Relaxed structures: ZrTiSe4

In ZrTiSe4, one Ti atom in 4 was replaced by In, Sb or Bi. All runs used one cell of 24 atoms, in which the atoms and the lattice relaxed.

In substituting for Ti in ZrTiSe4 (P2/m), 1 in 4, relaxed in r2SCAN+D3(BJ):
{"group": "C2/m", "cell": {"a": 12.115, "b": 14.878, "c": 8.805, "beta": 133.32}, "sites": [["In", "2d", 0, 0.5, 0.5], ["Se", "4i", 0.1936, 0, 0.1559], ["Se", "4i", 0.2105, 0.5, 0.1782], ["Se", "8j", 0.0467, 0.3653, 0.3347], ["Se", "8j", 0.0471, 0.1237, 0.3472], ["Se", "8j", 0.2124, 0.2494, 0.1805], ["Ti", "2c", 0, 0, 0.5], ["Ti", "4h", 0, 0.2471, 0.5], ["Zr", "8j", 0.2478, 0.3749, 0.9971]]}

In substituting for Ti in ZrTiSe4 (P2/m), 1 in 4, relaxed in rVV10:
{"group": "C2/m", "cell": {"a": 12.173, "b": 15.06, "c": 8.881, "beta": 133.09}, "sites": [["In", "2d", 0, 0.5, 0.5], ["Se", "4i", 0.1894, 0, 0.1523], ["Se", "4i", 0.2084, 0.5, 0.1777], ["Se", "8j", 0.0481, 0.3642, 0.3332], ["Se", "8j", 0.0489, 0.1235, 0.347], ["Se", "8j", 0.2107, 0.2492, 0.1805], ["Ti", "2c", 0, 0, 0.5], ["Ti", "4h", 0, 0.2458, 0.5], ["Zr", "8j", 0.2471, 0.3749, 0.9968]]}

Sb substituting for Ti in ZrTiSe4 (P2/m), 1 in 4, relaxed in r2SCAN+D3(BJ):
{"group": "C2/m", "cell": {"a": 12.113, "b": 14.904, "c": 8.847, "beta": 133.15}, "sites": [["Sb", "2c", 0, 0, 0.5], ["Se", "4i", 0.1937, 0.5, 0.1532], ["Se", "4i", 0.2118, 0, 0.1792], ["Se", "8j", 0.0431, 0.1347, 0.3333], ["Se", "8j", 0.049, 0.3766, 0.3486], ["Se", "8j", 0.212, 0.2507, 0.1802], ["Ti", "2d", 0, 0.5, 0.5], ["Ti", "4h", 0, 0.2543, 0.5], ["Zr", "8j", 0.2468, 0.374, 0.994]]}

Sb substituting for Ti in ZrTiSe4 (P2/m), 1 in 4, relaxed in rVV10:
{"group": "C2/m", "cell": {"a": 12.065, "b": 15.163, "c": 8.887, "beta": 132.53}, "sites": [["Sb", "2c", 0, 0, 0.5], ["Se", "4i", 0.1865, 0.5, 0.1447], ["Se", "4i", 0.2089, 0, 0.1796], ["Se", "8j", 0.0442, 0.1377, 0.3272], ["Se", "8j", 0.0508, 0.3767, 0.3495], ["Se", "8j", 0.2106, 0.2518, 0.1814], ["Ti", "2d", 0, 0.5, 0.5], ["Ti", "4h", 0, 0.2533, 0.5], ["Zr", "8j", 0.2482, 0.3744, 0.9957]]}

Bi substituting for Ti in ZrTiSe4 (P2/m), 1 in 4, relaxed in r2SCAN+D3(BJ):
{"group": "C2/m", "cell": {"a": 12.032, "b": 15.037, "c": 8.821, "beta": 132.61}, "sites": [["Bi", "2d", 0, 0.5, 0.5], ["Se", "4i", 0.1842, 0, 0.1381], ["Se", "4i", 0.2115, 0.5, 0.1808], ["Se", "8j", 0.0422, 0.3595, 0.3231], ["Se", "8j", 0.048, 0.1233, 0.3496], ["Se", "8j", 0.214, 0.2477, 0.1829], ["Ti", "2c", 0, 0, 0.5], ["Ti", "4h", 0, 0.2473, 0.5], ["Zr", "8j", 0.2487, 0.1256, 0.9957]]}

Bi substituting for Ti in ZrTiSe4 (P2/m), 1 in 4, relaxed in rVV10:
{"group": "C2/m", "cell": {"a": 12.103, "b": 15.213, "c": 8.898, "beta": 132.41}, "sites": [["Bi", "2c", 0, 0, 0.5], ["Se", "4i", 0.1812, 0.5, 0.1358], ["Se", "4i", 0.2094, 0, 0.1807], ["Se", "8j", 0.0437, 0.1412, 0.3212], ["Se", "8j", 0.0495, 0.3768, 0.3493], ["Se", "8j", 0.2127, 0.2528, 0.1833], ["Ti", "2d", 0, 0.5, 0.5], ["Ti", "4h", 0, 0.2535, 0.5], ["Zr", "8j", 0.2496, 0.3745, 0.9962]]}
